CuInSSe (P3m1)

This crystal was derived from AuInSSe (P3m1; itself made from CdSe by substitution) by replacing Au by Cu.

How was it computed?
PBE+D3(BJ): plane-wave DFT (VASP), gave the structure

Computing times, on virtual CPUs of a shared server
Method | k-points | One run
PBE+D3(BJ) (VASP) | 11×11×6 | 2.5 min on 1 CPU
One run is the wall time to compute the 4-atom cell from scratch, at fixed geometry with those k-points, plus any analysis of its bands, orbitals and charges, which differs between methods.

The density of states is a broadened average over interpolated bands, and can be 20% or more from the value at the Fermi level itself. The formation energy's elemental references include the S8 molecule. The Fermi velocity is from interpolated bands, which at times puts it 10 to 20% too low.

Where are the atoms?
{"space_group": "P3m1 (No. 156)", "abc_angstrom": [4.009, 4.009, 6.58], "angles": [90, 90, 120], "sites": [["S", "1a", 0, 0, 0.3435], ["Se", "1b", 0.3333, 0.6667, 0.9021], ["In", "1b", 0.3333, 0.6667, 0.5154], ["Cu", "1a", 0, 0, 0.9908]]}

What does the calculation predict?
Formation energy (eV/atom): PBE+D3(BJ) gives −0.377
Volume per atom (Å³): PBE+D3(BJ) gives 22.90
Density of states at E_F (states/eV per atom): PBE+D3(BJ) gives 0.18
Mean Fermi velocity (10⁵ m/s): PBE+D3(BJ) gives 2.7

It has no band gap in PBE+D3(BJ), and the states at the Fermi level are mainly Cu d and Se p.

What has been measured?
A sample of this composition has been made, with a cell that fits I-42d (Valencia-Gálvez et al., 2016).